Monoclinic V2Co3Pt from first principles

This crystal was built from VNi2 (Immm) by replacing 75% of the Ni by Co in an ordered pattern, then replacing Ni by Pt.

We optimised the atoms and lattice with plane-wave PBEsol in VASP, keeping the symmetry. For comparison we relaxed it with the machine-learned potential PET-OMat-S and SOGGA11 (VASP).

Computing times, on virtual CPUs of a shared AMD EPYC server
Method | k-points | One run
PBEsol (VASP) | 10×9×10 | not given
SOGGA11 (VASP) | 10×9×10 | not given
r2SCAN (VASP) | 10×9×10 | not given
PET-OMat-S | n/a | under 1 s on 1 CPU
PBEsol+DMFT (w2dynamics) | 8×10×10 | 13 min on 16 CPUs
One run is the wall time to compute the 6-atom cell from scratch, at fixed geometry with those k-points, plus any analysis of its bands, orbitals and charges, which differs between methods. DMFT's k-points and times are for primitive cells, which can have fewer atoms, and one run covers its bands and all the iterations of its loop.

SOGGA11 is a GGA of the Minnesota family, which keeps the gradient expansion to second order and was otherwise fitted to molecules. The density of states is a broadened average over interpolated bands, and can be 20% or more from the value at the Fermi level itself. Bulk V2Co3Pt was computed with parallel spins. At its relaxed geometry under PBEsol, one antiparallel start ends within 15 meV per magnetic atom, so the true order is left open.

The crystal is monoclinic (C2). Its primitive cell in POSCAR format:
V2Co3Pt
1.0
2.5556 3.5703 0
2.5404 -3.5595 0
-1.2778 -1.7852 -3.884
V Co Pt
2 3 1
Direct
0.0013 0 0.0026
0.5075 0.5 0.015
0.1607 0.5 0.3214
0.6683 0 0.3366
0.8303 0.5 0.6606
0.332 0 0.6639

At 0 K, PET-OMat-S finds no imaginary vibration in a supercell of 48 atoms.

Property | Method and value
Formation energy (eV/atom) | PBEsol gives −0.215, PET-OMat-S gives −0.192, SOGGA11 gives −0.256
Spin moment per atom (μB) | PBEsol gives 0.28, SOGGA11 gives 0.33
Volume per atom (Å³) | PBEsol gives 11.76, PET-OMat-S gives 12.26, SOGGA11 gives 12.70
Bulk modulus (GPa) | PET-OMat-S gives 198
Density of states at E_F (states/eV per atom) | PBEsol gives 1.33, SOGGA11 gives 1.48

It has no band gap in PBEsol, and the states at the Fermi level are mainly Co d and V d. Dynamical mean-field theory (PBEsol+DMFT in w2dynamics; U = 7.3 eV and J = 0.88 eV on Co d; U = 4.9 eV and J = 0.64 eV on V d) describes the paramagnet at 600 K. Such results depend on U and J. The paramagnet is a Fermi liquid. It has a mass enhancement of 1.6 and no large unscreened d moment.